Ba6NiZn (P-31c)

Ba6NiZn was modelled from Ba6NiCu (P-31c) by replacing Cu by Zn.

How was it computed?
The DFT code relaxed the cell in r2SCAN, with the DFT code's soft PAW datasets, plane waves to 500 eV, Gaussian smearing of 0.1 eV. A copy was also relaxed with PBEsol and the machine-learned potential PET-OMat-S.

Computing times, on virtual CPUs of a shared AMD EPYC server
Method | k-points | One run
r2SCAN | 5×5×2 | 94 s on 2 CPUs
PBEsol | 5×5×2 | 80 s on 1 CPU
r2SCAN (second run) | 5×5×2 | 46 s on 2 CPUs
PET-OMat-S | n/a | under 1 s on 1 CPU
One run is the wall time to compute the 16-atom cell from scratch, at fixed geometry with those k-points, plus any analysis of its bands, orbitals and charges, which differs between methods.

The properties listed below are for a state with no moment on Ni. The density of states is a broadened average over interpolated bands, and can be 20% or more from the value at the Fermi level itself.

What does the calculation predict?
Formation energy (eV/atom): r2SCAN gives 0.009, PBEsol gives 0.007, PET-OMat-S gives −0.017
Volume per atom (Å³): r2SCAN gives 51.91, PBEsol gives 47.45, PET-OMat-S gives 51.63
Bulk modulus (GPa): r2SCAN gives 11, PBEsol gives 12, PET-OMat-S gives 11
Density of states within 0.4 eV of E_F (states/eV per atom): r2SCAN gives 1.13, PBEsol gives 1.15
Shear modulus (GPa): r2SCAN gives 6, PBEsol gives 7, PET-OMat-S gives 5

It has no band gap in r2SCAN, and the states at the Fermi level are mainly Ba d and Ba s.

What is known of its stability?
At 0 K, PBEsol finds no imaginary vibration at the zone centre.

Where are the atoms?
The crystal is trigonal (P-31c). Its primitive cell in extended XYZ format, in Å:
16
Lattice="7.9188 0 0 -3.9594 6.8579 0 0 0 15.2932" pbc="T T T"
Ni 0 0 0
Ni 0 0 7.647
Zn 0 4.572 3.823
Zn 3.959 2.286 11.47
Ba 6.643 2.165 1.823
Ba -2.683 4.693 13.47
Ba 2.723 4.67 1.823
Ba 1.237 2.188 13.47
Ba 2.513 0.023 1.823
Ba 1.447 6.835 13.47
Ba 5.406 0.023 5.824
Ba -1.447 6.835 9.47
Ba 1.276 2.165 5.824
Ba 2.683 4.693 9.47
Ba 5.196 4.67 5.824
Ba -1.237 2.188 9.47